Relaxed structures from a DFT study of interstitial As in LiNbO3 (R3c)

They can include metastable forms and reference structures, such as a clean host or a free molecule. Learned potentials proposed many of the starting structures, and made any amorphous part.

A periodic cell (AsLi38Nb38O114, charge +5), relaxed in r2SCAN:
191
Lattice="7.7065 10.3818 4.6279 12.8441 -1.4831 -4.6279 -5.1376 11.8649 -4.6279" pbc="T T T"
Li 7.715 10.368 -9.21
O 8.378 8.958 -7.678
O 6.148 10.513 -7.673
O 8.62 11.712 -7.665
Li 10.239 8.851 -6.989
Li 5.152 8.889 -6.932
Li 7.67 13.348 -6.907
Nb 10.327 14.68 -6.305
Nb 10.296 5.908 -6.21
Nb 2.566 10.396 -6.155
Nb 7.674 10.373 -6.248
O 9.658 16.513 -5.546
O 9.284 4.548 -5.35
O 4.471 7.463 -5.367
O 9.599 7.451 -5.351
O 6.729 9.014 -5.356
O 11.862 9.023 -5.371
O -0.902 10.198 -5.358
O 9.397 10.188 -5.355
O 12.138 11.935 -5.372
O 6.83 14.626 -5.366
O 11.949 14.674 -5.351
O 12.168 2.999 -5.33
O 6.825 5.725 -5.349
O 11.977 5.754 -5.316
O 1.581 9.01 -5.343
O 4.262 10.199 -5.349
O 1.881 11.936 -5.327
O 7.055 11.924 -5.35
O 4.153 13.475 -5.33
O 9.311 13.497 -5.322
Li 12.82 7.423 -4.738
Li 0.003 11.868 -4.668
Li 7.703 16.302 -4.662
Li 12.855 16.324 -4.661
Li 10.235 2.942 -4.626
Li 2.576 7.403 -4.639
Li 7.703 7.385 -4.637
Li 5.142 11.851 -4.621
Li 10.266 11.866 -4.574
Nb 12.826 4.343 -3.995
Nb 10.246 8.949 -3.997
Nb -2.626 13.342 -4.011
Nb 10.275 0.021 -3.922
Nb 7.715 4.44 -3.903
Nb -0.013 8.874 -3.916
Nb 5.145 8.885 -3.916
Nb 7.683 13.349 -3.89
Nb 12.864 13.347 -3.914
Nb 2.568 13.365 -3.9
Nb 15.42 17.757 -3.883
Nb 10.28 17.795 -3.819
O 10.958 1.546 -3.053
O 13.858 3.084 -3.051
O 3.254 5.994 -3.069
O 0.987 7.517 -3.064
O 11.32 7.484 -3.112
O 3.459 8.71 -3.074
O 0.654 10.44 -3.058
O -1.602 12.002 -3.062
O 13.852 11.967 -3.055
O 8.392 14.911 -3.069
O -1.863 14.96 -3.09
O 11.257 16.409 -3.065
O 8.581 17.636 -3.072
O 13.708 17.603 -3.066
O 8.625 -0.18 -3.003
O 5.834 1.538 -3.026
O 3.581 3.099 -3.047
O 8.734 3.084 -3.041
O 6.04 4.274 -3.024
O 11.23 4.296 -3.013
O 13.814 5.928 -3.002
O 8.392 5.98 -3.029
O 6.154 7.53 -3.045
O -1.69 8.686 -3.042
O 8.624 8.71 -3.036
O 13.786 8.692 -3.042
O 16.056 10.266 -3
O 5.814 10.437 -3.045
O 10.969 10.4 -3.034
O 3.551 11.991 -3.028
O 8.714 11.989 -3.041
O 11.179 13.139 -3.033
O 16.303 13.097 -3.046
O 0.881 13.181 -3.047
O 6.023 13.168 -3.016
O 3.234 14.918 -3.03
O 13.536 14.873 -3.035
O 6.123 16.432 -3.042
O 16.399 16.414 -3.013
O 0.937 16.482 -3.009
O 3.453 17.612 -3.049
O 10.972 19.343 -3.034
Li 2.543 10.351 -2.54
Li 0.027 5.919 -2.365
Li 5.137 5.948 -2.373
Li 7.719 1.495 -2.294
Li 10.244 5.889 -2.319
Li 7.696 10.402 -2.344
Li 12.853 10.398 -2.33
Li 0.05 14.837 -2.321
Li 5.121 14.833 -2.302
Li 10.27 14.813 -2.304
Li 15.431 14.807 -2.294
Li 7.699 19.296 -2.309
As 15.423 5.943 -2.142
Nb -0.02 2.91 -1.653
Nb 2.581 7.376 -1.651
Nb 12.669 7.444 -1.701
Li 15.373 8.903 -1.684
Nb -0.123 11.902 -1.704
Nb 5.144 2.996 -1.587
Nb 10.274 2.956 -1.587
Nb 7.75 7.44 -1.637
Nb 5.132 11.858 -1.608
Nb 10.302 11.875 -1.615
Nb 15.404 11.865 -1.611
Nb 2.574 16.33 -1.594
Nb 7.691 16.299 -1.601
Nb 12.867 16.3 -1.592
Nb 5.149 20.734 -1.61
O 16.852 6.05 -0.911
O 14.605 7.164 -0.92
O 1.584 6.034 -0.767
O 4.252 7.256 -0.766
O 1.842 8.947 -0.804
O 19.542 10.463 -0.755
O 17.092 11.649 -0.75
O 1.656 11.755 -0.774
O 1.891 0.075 -0.728
O 4.15 1.623 -0.735
O 1.666 2.789 -0.747
O 6.817 2.805 -0.718
O 4.429 4.529 -0.687
O 9.611 4.517 -0.733
O 11.874 6.04 -0.733
O 6.723 6.067 -0.698
O 9.405 7.238 -0.745
O 12.175 8.92 -0.709
O 17.172 8.916 -0.733
O 7.03 8.95 -0.736
O 4.156 10.446 -0.718
O 14.471 10.4 -0.742
O 9.278 10.496 -0.714
O 11.975 11.646 -0.736
O 6.801 11.682 -0.727
O 4.442 13.38 -0.716
O 9.6 13.384 -0.723
O 14.725 13.359 -0.699
O 6.697 14.943 -0.728
O 11.844 14.947 -0.745
O 1.552 14.972 -0.735
O 4.231 16.137 -0.696
O 9.372 16.122 -0.745
O 1.893 17.89 -0.741
O 7.02 17.854 -0.745
O 4.122 19.42 -0.718
O 1.633 20.605 -0.686
Li 2.544 4.436 -0.101
Li 5.166 8.882 -0.096
Li 7.744 4.434 0.004
Li 10.284 8.893 0.047
Li 2.564 13.427 -0.015
Li 7.7 13.351 -0.018
Li 12.828 13.355 0.018
Li 5.145 17.803 0.014
Li 15.461 8.965 0.413
Nb 2.448 10.475 0.403
Nb 5.233 5.967 0.625
Nb 7.762 10.369 0.645
Nb 10.271 5.915 0.713
Nb 12.866 10.401 0.734
Nb 5.141 14.829 0.705
Nb 10.273 14.819 0.698
O 5.965 10.198 1.542
O 3.373 6.036 1.623
O 5.801 7.499 1.584
O 10.936 7.482 1.587
O 3.357 8.834 1.649
O 8.669 9.024 1.596
O 13.873 9.017 1.597
O 11.186 10.19 1.582
O 8.38 11.901 1.588
O 6.137 13.46 1.586
O 8.599 14.627 1.579
O 5.82 16.344 1.613
Li 7.727 7.383 2.338
Li 5.101 11.91 2.257
Li 10.311 11.864 2.274
Nb 5.255 9.023 2.943

A periodic cell (AsLi38Nb38O114, charge +2, atomic moments summing to 0.9 μB), relaxed in r2SCAN:
191
Lattice="7.7065 10.3818 4.6279 12.8441 -1.4831 -4.6279 -5.1376 11.8649 -4.6279" pbc="T T T"
O 8.397 8.962 -7.684
O 6.078 10.427 -7.669
O 8.574 11.677 -7.705
Li 10.277 8.893 -6.923
Li 7.757 13.357 -6.897
Li 5.204 8.931 -6.543
Nb 10.311 14.753 -6.308
Nb 10.276 5.94 -6.226
Nb 2.55 10.377 -6.171
Nb 7.726 10.386 -6.23
O 12.138 3.009 -5.374
O 9.287 4.585 -5.358
O 11.953 5.748 -5.37
O 6.825 5.793 -5.36
O 4.464 7.503 -5.362
O 9.596 7.494 -5.369
O 1.602 8.994 -5.367
O 11.862 9.025 -5.359
O -0.873 10.212 -5.372
O 4.248 10.208 -5.356
O 9.395 10.216 -5.358
O 1.886 11.932 -5.386
O 7.017 11.917 -5.38
O 12.175 11.928 -5.37
O 9.268 13.442 -5.39
O 4.129 13.45 -5.404
O 11.961 14.654 -5.38
O 9.562 16.28 -5.358
O 6.725 9.038 -5.327
O 6.794 14.66 -5.348
O 11.862 17.984 -5.332
Li 12.869 16.314 -4.674
Li 10.254 3.002 -4.625
Li 2.584 7.405 -4.61
Li 7.726 7.434 -4.629
Li 12.84 7.407 -4.642
Li 0.009 11.871 -4.609
Li 5.154 11.881 -4.618
Li 10.292 11.874 -4.638
Li 7.655 16.303 -4.639
Nb 10.247 17.606 -4.067
Nb 10.495 0.066 -3.993
Li 12.896 19.223 -4.015
Nb 12.83 4.427 -3.934
Nb 7.71 4.46 -3.916
Nb -0.019 8.897 -3.912
Nb 5.144 8.892 -3.858
Nb 10.272 8.916 -3.923
Nb -2.578 13.306 -3.944
Nb 2.588 13.364 -3.918
Nb 7.716 13.359 -3.932
Nb 12.855 13.373 -3.933
Nb 15.443 17.796 -3.934
O 8.598 -0.259 -3.218
O 10.98 19.444 -3.226
O 3.561 3.089 -3.062
O 8.713 3.08 -3.068
O 13.837 3.067 -3.069
O 3.253 5.997 -3.052
O 13.504 5.978 -3.084
O 11.264 7.525 -3.062
O 0.69 10.441 -3.056
O 3.565 11.983 -3.064
O 8.697 11.981 -3.057
O 13.864 12.018 -3.08
O 0.905 13.159 -3.061
O 6.025 13.161 -3.066
O 11.181 13.178 -3.051
O 16.32 13.2 -3.066
O -1.869 14.851 -3.059
O 13.538 14.928 -3.061
O 1.018 16.39 -3.079
O 6.141 16.444 -3.055
O 13.71 17.726 -3.055
O 11.017 1.546 -3.014
O 5.829 1.55 -3.042
O 6.034 4.274 -3.048
O 11.155 4.256 -3.048
O 8.402 6 -3.046
O 0.991 7.546 -3.046
O 6.126 7.523 -3.027
O -1.688 8.737 -3.049
O 3.456 8.729 -3.025
O 8.605 8.726 -3.046
O 13.747 8.724 -3.027
O 5.831 10.437 -3.026
O 10.974 10.442 -3.041
O 16.101 10.434 -3.012
O -1.583 11.974 -3.045
O 3.287 14.884 -3.047
O 8.395 14.885 -3.047
O 11.291 16.427 -3.043
O 16.394 16.438 -3.04
O 3.466 17.616 -3.049
O 8.612 17.627 -3.038
Li 7.731 1.474 -2.366
Li 15.381 5.929 -2.396
Li 7.726 19.277 -2.35
Li 5.136 5.925 -2.334
Li 10.271 5.924 -2.318
Li -0.002 5.966 -2.317
Li 2.576 10.392 -2.303
Li 7.707 10.385 -2.323
Li 12.872 10.415 -2.32
Li 0.041 14.799 -2.316
Li 5.174 14.835 -2.318
Li 10.282 14.828 -2.294
Li 15.42 14.859 -2.314
Nb 0.056 3.03 -1.686
Nb 15.446 11.961 -1.652
Nb 5.156 2.928 -1.626
Nb 10.258 2.994 -1.592
Nb 2.552 7.415 -1.595
Nb 7.728 7.404 -1.605
Nb 12.79 7.393 -1.649
Nb 0 11.866 -1.615
Nb 5.141 11.89 -1.607
Nb 10.255 11.887 -1.634
Nb 2.58 16.318 -1.613
Nb 12.87 16.337 -1.615
Nb 7.737 16.353 -1.624
Nb 5.166 20.759 -1.625
O 4.414 4.475 -0.751
O 11.816 6.029 -0.753
O 14.469 7.058 -0.808
O 19.585 10.483 -0.757
O 14.318 10.705 -0.767
O 14.745 13.483 -0.76
O 1.892 0.056 -0.75
O 4.139 1.59 -0.741
O 1.672 2.786 -0.742
O 6.812 2.796 -0.726
O 9.566 4.513 -0.721
O 1.561 6.035 -0.748
O 6.717 6.044 -0.745
O 4.235 7.226 -0.73
O 9.396 7.246 -0.727
O 12.201 8.944 -0.714
O 1.877 8.953 -0.722
O 7.027 8.954 -0.739
O 4.133 10.521 -0.744
O 9.284 10.501 -0.745
O 1.681 11.692 -0.724
O 6.817 11.698 -0.746
O 11.906 11.714 -0.703
O 17.089 11.655 -0.711
O 4.451 13.423 -0.736
O 9.588 13.428 -0.749
O 1.579 14.959 -0.747
O 6.716 14.971 -0.742
O 11.868 14.981 -0.73
O 9.398 16.144 -0.736
O 4.254 16.154 -0.739
O 1.897 17.854 -0.731
O 7.025 17.873 -0.728
O 4.14 19.415 -0.734
O 1.622 20.578 -0.717
O 17.369 8.878 -0.649
Li 5.129 8.918 -0.211
Li 2.541 4.444 -0.04
Li 7.711 4.454 0.013
Li 10.288 8.894 -0.007
Li 2.57 13.378 -0.019
Li 7.705 13.36 -0.042
Li 12.862 13.372 -0.016
Li 5.148 17.801 0.002
As 15.654 8.887 0.087
Nb 5.121 5.817 0.626
Nb 10.282 5.937 0.708
Nb 2.551 10.42 0.692
Nb 7.747 10.382 0.667
Nb 12.807 10.423 0.677
Nb 10.31 14.843 0.686
Nb 5.179 14.859 0.677
O 6.024 10.223 1.536
O 3.46 5.737 1.579
O 5.877 7.35 1.589
O 10.969 7.486 1.579
O 3.548 9.013 1.562
O 8.694 9.019 1.585
O 13.859 9.062 1.579
O 11.15 10.213 1.572
O 8.39 11.937 1.569
O 6.129 13.475 1.572
O 8.6 14.673 1.577
O 5.826 16.397 1.574
Li 7.78 7.372 2.324
Li 5.151 11.88 2.256
Li 10.267 11.87 2.307
Nb 5.224 8.781 2.715
Li 7.761 10.328 4.575

A periodic cell (AsLi38Nb38O114, charge +4, atomic moments summing to 0.9 μB), relaxed in r2SCAN:
191
Lattice="7.7065 10.3818 4.6279 12.8441 -1.4831 -4.6279 -5.1376 11.8649 -4.6279" pbc="T T T"
Li 7.719 10.377 -9.228
O 8.381 8.956 -7.687
O 6.142 10.507 -7.689
O 8.612 11.701 -7.684
Li 10.248 8.86 -6.99
Li 5.147 8.892 -6.941
Li 7.68 13.347 -6.924
Nb 7.673 10.373 -6.259
Nb 10.329 14.69 -6.312
Nb 10.282 5.914 -6.23
Nb 2.563 10.391 -6.167
O 9.654 16.481 -5.538
O 12.154 3.001 -5.36
O 9.273 4.552 -5.37
O 6.821 5.737 -5.363
O 4.466 7.468 -5.378
O 9.596 7.462 -5.366
O 1.581 9.003 -5.353
O 6.724 9.012 -5.37
O 11.865 9.021 -5.375
O -0.895 10.197 -5.367
O 4.26 10.2 -5.359
O 9.393 10.198 -5.375
O 7.047 11.923 -5.365
O 12.143 11.931 -5.38
O 6.827 14.635 -5.378
O 11.952 14.665 -5.363
O 11.957 5.742 -5.35
O 1.876 11.93 -5.338
O 4.147 13.47 -5.35
O 9.301 13.481 -5.345
Li 12.827 7.394 -4.71
Li 0.001 11.868 -4.663
Li 7.708 16.302 -4.671
Li 12.853 16.326 -4.671
Li 10.237 2.95 -4.636
Li 2.576 7.402 -4.641
Li 7.703 7.392 -4.642
Li 5.138 11.855 -4.633
Li 10.269 11.868 -4.597
Nb 12.808 4.364 -3.982
Nb 10.239 8.952 -3.999
Nb -2.617 13.332 -4.008
Nb 10.276 0.019 -3.932
Nb 7.715 4.441 -3.917
Nb -0.008 8.874 -3.921
Nb 5.142 8.887 -3.923
Nb 12.864 13.349 -3.923
Nb 2.57 13.367 -3.912
Nb 7.694 13.352 -3.912
Nb 10.278 17.797 -3.852
Nb 15.416 17.767 -3.904
O 10.96 1.539 -3.058
O 3.577 3.094 -3.062
O 8.719 3.079 -3.052
O 13.847 3.084 -3.057
O 3.256 5.992 -3.066
O 0.987 7.515 -3.063
O 6.148 7.53 -3.053
O 11.287 7.513 -3.103
O -1.69 8.694 -3.055
O 3.46 8.709 -3.072
O 8.613 8.719 -3.05
O 13.797 8.701 -3.052
O 0.663 10.436 -3.063
O 5.823 10.438 -3.06
O 10.965 10.419 -3.056
O -1.594 11.992 -3.07
O 3.558 11.992 -3.05
O 8.71 11.992 -3.051
O 13.844 11.97 -3.059
O 16.305 13.115 -3.054
O 0.881 13.18 -3.062
O -1.866 14.917 -3.083
O 8.399 14.91 -3.084
O 6.128 16.435 -3.054
O 11.257 16.417 -3.083
O 3.457 17.619 -3.054
O 8.586 17.636 -3.086
O 13.706 17.611 -3.084
O 8.623 -0.185 -3.014
O 5.837 1.536 -3.048
O 6.036 4.27 -3.046
O 11.182 4.274 -3.039
O 8.392 5.984 -3.048
O 13.612 5.954 -3.049
O 16.055 10.325 -3.025
O 6.025 13.175 -3.04
O 11.175 13.154 -3.048
O 3.246 14.911 -3.04
O 13.535 14.88 -3.049
O 16.395 16.417 -3.036
O 0.977 16.454 -3.035
O 10.969 19.34 -3.049
Li 2.56 10.363 -2.497
Li 0.01 5.92 -2.355
Li 5.143 5.935 -2.369
Li 7.719 1.489 -2.308
Li 10.237 5.894 -2.332
Li 7.7 10.401 -2.347
Li 12.851 10.392 -2.341
Li 0.049 14.829 -2.332
Li 5.128 14.838 -2.315
Li 10.273 14.82 -2.318
Li 15.426 14.815 -2.307
Li 7.702 19.293 -2.314
As 15.439 5.949 -2.185
Nb 12.674 7.438 -1.707
Li 15.392 8.917 -1.687
Nb -0.101 11.893 -1.693
Nb -0.013 2.928 -1.647
Nb 5.148 2.983 -1.608
Nb 10.272 2.958 -1.599
Nb 2.581 7.372 -1.647
Nb 7.738 7.436 -1.637
Nb 5.149 11.872 -1.629
Nb 10.304 11.88 -1.626
Nb 15.409 11.872 -1.62
Nb 2.577 16.326 -1.605
Nb 7.696 16.301 -1.613
Nb 12.864 16.307 -1.606
Nb 5.153 20.734 -1.619
O 16.885 6.062 -0.915
O 14.588 7.198 -0.916
O 9.402 7.238 -0.755
O 1.854 8.945 -0.793
O 14.48 10.405 -0.753
O 4.156 10.466 -0.758
O 19.543 10.469 -0.764
O 1.667 11.749 -0.797
O 17.092 11.66 -0.754
O 11.845 14.953 -0.755
O 9.377 16.128 -0.754
O 1.89 17.885 -0.755
O 7.024 17.853 -0.754
O 1.89 0.067 -0.742
O 4.147 1.615 -0.749
O 1.669 2.791 -0.746
O 6.821 2.797 -0.734
O 4.449 4.52 -0.72
O 9.605 4.515 -0.739
O 1.581 6.042 -0.749
O 11.869 6.044 -0.741
O 6.729 6.054 -0.729
O 4.244 7.248 -0.748
O 12.17 8.939 -0.729
O 17.183 8.927 -0.741
O 7.027 8.95 -0.739
O 9.287 10.497 -0.734
O 6.813 11.685 -0.744
O 11.977 11.659 -0.749
O 4.449 13.387 -0.73
O 9.599 13.39 -0.736
O 14.719 13.371 -0.719
O 6.706 14.943 -0.74
O 1.56 14.968 -0.74
O 4.241 16.135 -0.718
O 4.13 19.413 -0.731
O 1.658 20.611 -0.711
Li 2.566 4.452 -0.069
Li 5.145 8.892 -0.071
Li 7.741 4.431 -0.007
Li 10.284 8.893 0.028
Li 2.57 13.413 -0.018
Li 7.704 13.352 -0.016
Li 12.831 13.359 0.005
Li 5.146 17.8 0.002
Li 15.453 8.957 0.402
Nb 2.479 10.468 0.421
Nb 5.232 5.944 0.632
Nb 7.771 10.378 0.642
Nb 10.27 5.919 0.704
Nb 12.862 10.393 0.714
Nb 5.143 14.829 0.694
Nb 10.275 14.821 0.689
O 5.999 10.219 1.543
O 3.448 5.858 1.582
O 5.8 7.494 1.574
O 10.947 7.482 1.574
O 3.461 8.999 1.606
O 8.683 9.022 1.579
O 13.869 9.017 1.585
O 11.188 10.194 1.574
O 8.392 11.908 1.576
O 6.142 13.462 1.568
O 8.602 14.635 1.574
O 5.817 16.353 1.59
Li 7.725 7.391 2.324
Li 5.111 11.922 2.253
Li 10.308 11.865 2.278
Nb 5.255 9.029 2.931

A periodic cell (AsLi16Nb16O48, charge -1), relaxed in r2SCAN:
81
Lattice="-5.1376 -8.8986 0 -10.2753 0 0 -5.1376 -2.9662 -9.2559" pbc="T T T"
Li -12.763 -7.402 -9.203
Li -10.308 -3.007 -9.237
Nb -15.194 -5.934 -8.678
Nb -17.96 -10.353 -8.55
Nb -12.851 -10.294 -8.608
Nb -10.173 -6.051 -8.62
As -8.036 -4.94 -7.858
O -6.638 -6.394 -7.84
O -6.529 -2.624 -7.756
O -12.149 -8.809 -7.663
O -9.372 -7.571 -7.703
O -14.354 -7.313 -7.706
O -9.93 -4.225 -7.71
O -14.423 -10.583 -7.564
O -9.351 -10.545 -7.646
O -17.276 -8.884 -7.648
O -11.879 -6.16 -7.639
O -14.699 -4.413 -7.643
O -11.957 -2.825 -7.588
Li -12.756 -4.538 -6.951
Li -10.329 -8.996 -6.921
Li -15.427 -8.824 -6.866
Li -7.55 -3.222 -6.389
Nb -7.814 -7.281 -6.335
Nb -5.007 -2.936 -6.251
Nb -12.812 -7.394 -6.23
Nb -10.392 -2.941 -6.185
O -16.196 -10.275 -5.351
O -10.964 -10.346 -5.354
O -13.873 -8.741 -5.375
O -16.4 -7.561 -5.365
O -13.535 -5.839 -5.388
O -6.202 -4.213 -5.401
O -8.725 -8.756 -5.341
O -11.192 -7.592 -5.282
O -11.288 -4.357 -5.3
O -13.683 -3.099 -5.294
O -8.763 -3.071 -5.168
O -8.48 -5.956 -5.128
Li -5.154 -5.927 -4.678
Li -10.331 -5.949 -4.553
Li -12.897 -10.259 -4.508
Li -2.562 -1.441 -4.479
Nb -10.169 -8.91 -3.952
Nb -15.492 -8.87 -3.934
Nb -12.844 -4.458 -3.881
Nb -7.732 -4.486 -3.884
O -11.93 -9.097 -3.051
O -14.735 -7.345 -3.077
O -4.298 -4.668 -3.132
O -9.281 -1.304 -3.056
O -6.809 -9.133 -2.959
O -9.58 -7.372 -3.005
O -11.863 -5.85 -3.011
O -6.713 -5.831 -3.041
O -9.406 -4.618 -2.996
O -12.168 -2.945 -2.989
O -7.022 -2.925 -3.041
O -4.118 -1.349 -2.984
Li -5.129 -2.988 -2.377
Li -10.271 -2.912 -2.374
Li -7.683 -7.48 -2.313
Li -12.861 -7.448 -2.341
Nb -7.63 -1.429 -1.671
Nb -10.268 -5.956 -1.615
Nb -5.122 -5.945 -1.642
Nb -2.608 -1.572 -1.407
O -3.668 -3.146 -1.019
O -6.131 -7.303 -0.799
O -13.71 -6.148 -0.78
O -10.921 -4.411 -0.779
O -8.618 -2.891 -0.779
O -11.078 -1.691 -0.772
O -6.004 -1.714 -0.754
O -13.518 -8.868 -0.723
O -8.441 -8.807 -0.723
O -11.235 -7.327 -0.694
O -8.573 -6.068 -0.728
O -5.859 -4.453 -0.738
Li -12.765 -4.56 -0.108
Li -5.149 -8.856 -0.016

A periodic cell (AsLi16Nb16O48, charge +5), relaxed in r2SCAN:
81
Lattice="-5.1376 -8.8986 0 -10.2753 0 0 -5.1376 -2.9662 -9.2559" pbc="T T T"
Li -12.877 -7.415 -9.254
Li -17.957 -7.421 -9.229
As -10.294 -8.913 -8.685
Nb -12.947 -10.523 -8.577
Nb -17.842 -10.415 -8.577
Nb -10.341 -5.802 -8.575
Nb -15.419 -5.948 -8.495
O -9.512 -10.272 -7.71
O -11.856 -8.904 -7.706
O -9.495 -7.56 -7.715
O -14.556 -10.545 -7.615
O -17.325 -8.885 -7.617
O -14.37 -7.294 -7.627
O -6.837 -6.196 -7.633
O -11.927 -6.126 -7.615
O -14.782 -4.368 -7.63
O -9.563 -4.395 -7.616
O -11.87 -2.889 -7.613
O -6.741 -2.837 -7.613
Li -15.384 -8.857 -6.951
Li -12.919 -4.463 -6.956
Li -7.681 -4.535 -6.954
Li -10.283 -8.938 -6.326
Nb -7.712 -7.474 -6.18
Nb -12.82 -7.412 -6.183
Nb -10.279 -2.984 -6.227
Nb -5.192 -2.976 -6.18
O -13.833 -8.806 -5.389
O -8.417 -5.904 -5.384
O -13.749 -3.154 -5.385
O -16.131 -10.362 -5.305
O -16.323 -7.638 -5.315
O -13.505 -5.89 -5.312
O -11.245 -4.357 -5.307
O -6.158 -4.338 -5.316
O -8.613 -3.133 -5.3
O -10.939 -10.358 -5.223
O -8.718 -8.778 -5.234
O -11.194 -7.643 -5.226
Li -15.418 -5.959 -5.216
Li -12.82 -10.336 -4.609
Li -10.25 -6.011 -4.61
Li -2.653 -1.508 -4.616
Nb -15.454 -9.028 -3.97
Nb -12.748 -4.436 -3.973
Nb -7.787 -4.396 -3.963
Nb -10.279 -8.913 -3.756
O -14.617 -7.411 -3.063
O -4.277 -4.524 -3.053
O -6.748 -9.064 -2.959
O -6.807 -5.91 -3.049
O -11.917 -5.777 -2.966
O -9.424 -4.659 -3.015
O -7.049 -3.006 -2.957
O -12.153 -2.893 -3.019
O -9.272 -1.404 -3.011
O -11.962 -9.145 -2.929
O -9.633 -7.358 -2.919
O -4.117 -1.364 -2.924
Li -12.746 -7.467 -2.356
Li -5.171 -2.884 -2.354
Li -7.785 -7.498 -2.336
Nb -5.133 -5.951 -2.186
Li -10.282 -2.987 -2.242
Nb -10.241 -5.856 -1.577
Nb -2.525 -1.596 -1.584
Nb -7.82 -1.505 -1.576
O -8.319 -8.82 -0.706
O -11.359 -7.268 -0.712
O -10.982 -4.382 -0.681
O -8.73 -2.891 -0.686
O -6.045 -1.761 -0.703
O -11.153 -1.688 -0.679
O -13.552 -8.888 -0.624
O -5.981 -7.147 -0.559
O -13.97 -6.071 -0.565
O -8.628 -6.111 -0.627
O -5.776 -4.625 -0.554
O -3.545 -2.863 -0.63
Li -10.294 -8.912 -0.196
Li -10.298 -0.048 0.001

A periodic cell (AsLi16Nb16O48, charge +5), relaxed in r2SCAN:
81
Lattice="-5.1376 -8.8986 0 -10.2753 0 0 -5.1376 -2.9662 -9.2559" pbc="T T T"
Li -17.919 -7.352 -9.253
Li -15.369 -3.034 -9.247
As -10.255 -2.962 -8.801
Nb -12.664 -10.354 -8.565
Nb -18.056 -10.242 -8.56
Nb -10.338 -6.081 -8.559
Nb -15.391 -5.922 -8.537
O -14.557 -10.675 -7.678
O -9.637 -4.28 -7.681
O -11.698 -2.838 -7.676
O -9.322 -10.576 -7.602
O -12.169 -8.858 -7.608
O -17.26 -8.825 -7.637
O -14.403 -7.295 -7.637
O -9.289 -7.251 -7.595
O -11.968 -6.08 -7.644
O -6.812 -6.121 -7.648
O -14.717 -4.381 -7.637
O -6.698 -2.865 -7.641
Li -7.744 -4.456 -7.095
Li -15.392 -8.919 -6.98
Li -10.257 -8.898 -6.982
Li -12.82 -4.429 -6.968
Nb -12.922 -7.405 -6.208
Nb -7.637 -7.331 -6.207
Nb -5.098 -3.044 -6.2
Nb -10.258 -2.96 -5.944
O -10.963 -10.347 -5.393
O -8.659 -8.779 -5.399
O -11.173 -7.573 -5.393
O -13.86 -8.771 -5.311
O -16.288 -7.579 -5.262
O -13.52 -5.868 -5.27
O -8.361 -5.849 -5.297
O -6.101 -4.352 -5.261
O -13.715 -3.177 -5.303
O -16.142 -10.321 -5.219
O -11.212 -4.377 -5.208
O -8.557 -3.078 -5.202
Li -12.809 -10.306 -4.601
Li -10.218 -5.987 -4.618
Li -15.387 -5.933 -4.612
Li -2.621 -1.495 -4.621
Nb -10.247 -8.892 -4.193
Nb -15.46 -8.849 -3.858
Nb -12.841 -4.523 -3.862
Nb -7.612 -4.41 -3.871
O -11.856 -9.145 -3.028
O -9.681 -7.398 -3.027
O -14.706 -7.334 -2.97
O -6.69 -5.821 -2.957
O -9.334 -4.658 -2.961
O -4.248 -4.628 -2.961
O -12.183 -2.91 -2.97
O -9.261 -1.317 -2.957
O -4.123 -1.259 -3.02
O -6.799 -9.014 -2.898
O -11.895 -5.831 -2.884
O -6.959 -2.938 -2.893
Li -7.765 -7.377 -2.495
Li -12.819 -7.492 -2.44
Li -5.06 -2.92 -2.441
Li -10.26 -2.959 -2.259
Li -10.288 -8.881 -1.819
Nb -10.165 -5.87 -1.647
Nb -5.126 -5.931 -1.637
Nb -2.566 -1.585 -1.65
Nb -7.777 -1.417 -1.644
O -13.471 -8.794 -0.696
O -6.097 -7.326 -0.67
O -8.572 -6.163 -0.689
O -13.704 -6.083 -0.669
O -10.915 -4.431 -0.674
O -5.841 -4.381 -0.673
O -8.679 -2.796 -0.684
O -3.606 -2.821 -0.689
O -11.213 -1.672 -0.668
O -8.704 -8.906 -0.557
O -11.025 -7.546 -0.561
O -5.913 -1.337 -0.559
Li -7.775 -4.439 -0.002
